Monoclinic HfMo2Se5Te from first principles

HfMo2Se5Te was modelled from HfPt2Se5Te (Cm; itself made from PtSe2 by substitution) by replacing Pt by Mo.

The geometry is from r2SCAN+rVV10 (our DFT code, 500 eV cutoff) under symmetry constraints. Single-point runs followed with mTASK (VASP) and optB86b-vdW (VASP). Values from rVV10 (our DFT code) follow a separate relaxation.

Computing times, on virtual CPUs of a shared AMD EPYC server
Method | k-points | One run
r2SCAN+rVV10 (our DFT code) | 8×8×4 | 1.7 min on 2 CPUs
rVV10 (our DFT code) | 8×8×4 | 2.1 min on 1 CPU
optB86b-vdW (VASP) | 8×8×4 | not given
r2SCAN+SOC (our DFT code) | 8×8×4 | 3.2 min on 4 CPUs
mTASK (VASP) | 8×8×4 | not given
One run is the wall time to compute the 9-atom cell from scratch, at fixed geometry with those k-points, plus any analysis of its bands, orbitals and charges, which differs between methods.

mTASK is a more strongly nonlocal form of the meta-GGA TASK, made for the gaps of low-dimensional materials. The density of states is a broadened average over interpolated bands, and can be 20% or more from the value at the Fermi level itself.

Property | Method and value
Formation energy (eV/atom) | r2SCAN+rVV10 gives −0.812, rVV10 gives −0.643
Volume per atom (Å³) | r2SCAN+rVV10 gives 23.33, rVV10 gives 23.93
Bulk modulus (GPa) | rVV10 gives 39
Density of states at E_F (states/eV per atom) | r2SCAN+rVV10 gives 0.22, rVV10 gives 0.31, mTASK gives 0.13, optB86b-vdW gives 0.29
Shear modulus (GPa) | rVV10 gives 19
Highest phonon at Γ (cm⁻¹) | r2SCAN+rVV10 gives 330, rVV10 gives 307

It has no band gap in r2SCAN+rVV10, and the states at the Fermi level are mainly Se p and Mo d.

At 0 K, r2SCAN+rVV10 finds no imaginary vibration at the zone centre.

data_HfMo2Se5Te
_symmetry_space_group_name_H-M 'Cm'
_symmetry_Int_Tables_number 8
_cell_length_a 14.755
_cell_length_b 3.455
_cell_length_c 8.787
_cell_angle_alpha 90
_cell_angle_beta 110.38
_cell_angle_gamma 90
loop_
_atom_site_label
_atom_site_fract_x
_atom_site_fract_y
_atom_site_fract_z
Se1 0.1995 0 0.1238
Se2 0.8196 0 0.8814
Se3 0.5344 0 0.8205
Se4 0.8385 0 0.4519
Se5 0.4652 0 0.1976
Te1 0.1315 0 0.525
Hf1 0.3478 0 0.6828
Mo1 0.019 0 0.0381
Mo2 0.6444 0 0.2791